Relaxed structures: V7W6

Films of V7W6 with (10-11) faces were cut to different thicknesses. Each has the bulk's composition, and bare surfaces. The in-plane lattice was held at the bulk's, and all atoms relaxed.

V7W6 (R-3m), relaxed in PBEsol:
{"group": "R-3m", "cell": {"a": 4.9, "c": 26.735}, "sites": [["V", "3a", 0, 0, 0], ["V", "18h", 0.004, 0.502, 0.4086], ["W", "6c", 0, 0, 0.1676], ["W", "6c", 0, 0, 0.3515], ["W", "6c", 0, 0, 0.4537]]}

The (10-11) surface of V7W6 (R-3m), 4.2 Å film, relaxed in r2SCAN:
13
Lattice="4.9263 0 0 -2.4631 9.0778 0 0 0 16.8029" pbc="T T F"
V 0 6.694 6.867
W 2.463 5.37 7.092
W 2.463 7.983 7.234
V 1.165 1.539 7.576
V 3.761 1.539 7.576
W 0 4.243 7.918
V 0 8.408 8.401
W 2.463 3.495 8.885
V -1.298 6.199 9.227
V 1.298 6.199 9.227
W 2.463 8.832 9.568
W 0 2.367 9.711
V 2.463 1.044 9.936

The (10-11) surface of V7W6 (R-3m), 4.2 Å film, relaxed in PBEsol:
13
Lattice="4.8998 0 0 -2.4499 9.023 0 0 0 16.8029" pbc="T T F"
V 0 6.648 6.864
W 2.45 5.347 7.097
W 2.45 7.936 7.233
V 1.176 1.515 7.585
V 3.724 1.515 7.585
W 0 4.223 7.923
V 0 8.357 8.401
W 2.45 3.468 8.88
V -1.274 6.176 9.218
V 1.274 6.176 9.218
W 2.45 8.778 9.57
W 0 2.344 9.706
V 2.45 1.043 9.939

The (10-11) surface of V7W6 (R-3m), 8.4 Å film, relaxed in r2SCAN:
26
Lattice="4.9263 0 0 -2.4631 9.0778 0 0 0 20.9944" pbc="T T F"
V 0 6.527 6.624
W 2.463 5.101 6.926
W 2.463 7.925 7.188
V 1.075 1.489 7.795
V 3.851 1.489 7.795
W 0 4.129 7.919
V 0 8.392 8.186
V -1.233 6.304 8.93
V 1.233 6.304 8.93
W 2.463 3.798 9.205
V 2.463 1.073 9.919
W 2.463 8.617 9.875
W 0 2.284 10.212
W 0 4.784 10.782
V 2.463 5.995 11.076
W 0 7.529 11.119
W 2.463 3.27 11.789
V 1.233 0.763 12.065
V 3.693 0.763 12.065
V 2.463 7.754 12.808
W 0 2.939 13.076
V -1.075 5.578 13.199
V 1.075 5.578 13.199
W 0 8.221 13.806
W 2.463 1.967 14.069
V 0 0.54 14.37

The (10-11) surface of V7W6 (R-3m), 8.4 Å film, relaxed in PBEsol:
26
Lattice="4.8998 0 0 -2.4499 9.023 0 0 0 20.9944" pbc="T T F"
V 0 6.479 6.649
W 2.45 5.093 6.941
W 2.45 7.876 7.2
V 1.078 1.48 7.815
V 3.822 1.48 7.815
W 0 4.101 7.936
V 0 8.332 8.199
V -1.225 6.263 8.947
V 1.225 6.263 8.947
W 2.45 3.771 9.208
V 2.45 1.064 9.919
W 2.45 8.566 9.872
W 0 2.271 10.205
W 0 4.754 10.789
V 2.45 5.961 11.076
W 0 7.482 11.123
W 2.45 3.254 11.786
V 1.225 0.762 12.047
V 3.675 0.762 12.047
V 2.45 7.716 12.795
W 0 2.924 13.059
V -1.078 5.545 13.18
V 1.078 5.545 13.18
W 0 8.172 13.794
W 2.45 1.932 14.053
V 0 0.546 14.345

The (10-11) surface of V7W6 (R-3m), 12.6 Å film, relaxed in r2SCAN:
39
Lattice="4.9263 0 0 -2.4631 9.0778 0 0 0 25.1858" pbc="T T F"
V 0 6.496 6.616
W 2.463 5.003 6.929
W 2.463 7.977 7.206
V 1.11 1.512 7.807
V 3.816 1.512 7.807
W 0 4.086 7.91
V 0 8.425 8.194
V -1.236 6.299 8.866
V 1.236 6.299 8.866
W 2.463 3.769 9.219
W 2.463 8.649 9.852
V 2.463 1.059 10.002
W 0 2.23 10.241
W 0 4.72 10.72
V 2.463 5.955 10.924
W 0 7.508 11.095
W 2.463 3.275 11.893
V 1.258 0.772 12.166
V 3.669 0.772 12.166
V 2.463 7.738 12.593
V -1.205 5.626 13.02
V 1.205 5.626 13.02
W 0 3.123 13.292
W 0 7.968 14.091
V 0 0.443 14.262
W 2.463 1.678 14.466
W 2.463 4.168 14.945
V 0 5.339 15.184
W 2.463 6.826 15.334
W 0 2.628 15.967
V 1.227 0.098 16.32
V 3.699 0.098 16.32
V 0 7.05 16.992
W 2.463 2.312 17.276
V 1.353 4.885 17.379
V 3.573 4.885 17.379
W 2.463 7.499 17.98
W 0 1.395 18.257
V 0 8.98 18.57

The (10-11) surface of V7W6 (R-3m), 12.6 Å film, relaxed in PBEsol:
39
Lattice="4.8998 0 0 -2.4499 9.023 0 0 0 25.1858" pbc="T T F"
V 0 6.445 6.662
W 2.45 4.984 6.959
W 2.45 7.932 7.234
V 1.106 1.501 7.828
V 3.794 1.501 7.828
W 0 4.054 7.94
V 0 8.369 8.209
V -1.227 6.259 8.895
V 1.227 6.259 8.895
W 2.45 3.741 9.235
W 2.45 8.599 9.863
V 2.45 1.053 10.013
W 0 2.214 10.25
W 0 4.688 10.737
V 2.45 5.92 10.934
W 0 7.463 11.101
W 2.45 3.254 11.897
V 1.252 0.765 12.167
V 3.647 0.765 12.167
V 2.45 7.691 12.593
V -1.198 5.594 13.019
V 1.198 5.594 13.019
W 0 3.105 13.289
W 0 7.919 14.084
V 0 0.439 14.252
W 2.45 1.671 14.449
W 2.45 4.145 14.936
V 0 5.306 15.172
W 2.45 6.783 15.323
W 0 2.618 15.951
V 1.223 0.1 16.29
V 3.677 0.1 16.29
V 0 7.013 16.976
W 2.45 2.305 17.246
V 1.344 4.858 17.358
V 3.556 4.858 17.358
W 2.45 7.45 17.951
W 0 1.375 18.227
V 0 8.937 18.523
